Crystal record: Re4S2Se3Te3 (P3m1)

Re4S2Se3Te3 was built from Mo4S2Se3Te3 (P3m1; itself made from MoSe2 by substitution) by replacing Mo by Ti, then replacing Ti by Re.

The geometry is from r2SCAN+rVV10 (our DFT code, 500 eV cutoff) under symmetry constraints. Values from rVV10 (our DFT code) follow a separate relaxation.

Computing times, on virtual CPUs of a shared Intel Xeon (Granite Rapids) server
Method | k-points | One run
r2SCAN+rVV10 (our DFT code) | 10×10×1 | 1.9 min on 2 CPUs
r2SCAN+rVV10 (VASP) | 10×10×1 | not given
rVV10 (our DFT code) | 10×10×1 | 2 min on 1 CPU
r2SCAN (our DFT code) | 10×10×1 | 62 s on 1 CPU
HSEsol (our DFT code) | 6×6×1 | 5.8 min on 2 CPUs
One run is the wall time to compute the 12-atom cell from scratch, at fixed geometry with those k-points, plus any analysis of its bands, orbitals and charges, which differs between methods.

A machine-learned potential finds that this structure, once disturbed, distorts and gains at least 79 meV per atom. The density of states is a broadened average over interpolated bands, and can be 20% or more from the value at the Fermi level itself. The formation energy's elemental references include the S8 molecule.

The crystal is trigonal (P3m1). Its primitive cell in extended XYZ format, in Å:
12
Lattice="3.3388 0 0 -1.6694 -2.8915 0 0 0 -26.4159" pbc="T T T"
S 1.669 -0.964 -14.713
S 1.669 -0.964 -4.883
Se 0 -1.928 -25.129
Se 1.669 -0.964 -1.869
Se 0 -1.928 -8.004
Re 0 -1.928 -16.087
Re 1.669 -0.964 -23.559
Re 0 -1.928 -3.483
Re 1.669 -0.964 -9.576
Te 0 -1.928 -21.612
Te 1.669 -0.964 -18.065
Te 0 -1.928 -11.516

Property | r2SCAN+rVV10 | rVV10
Formation energy (eV/atom) | −0.051 | 0.031
Volume per atom (Å³) | 21.25 | 22.11
Density of states within 0.4 eV of E_F (states/eV per atom) | 0.77 | 0.85

It has no band gap in r2SCAN+rVV10, and the states at the Fermi level are mainly Re d.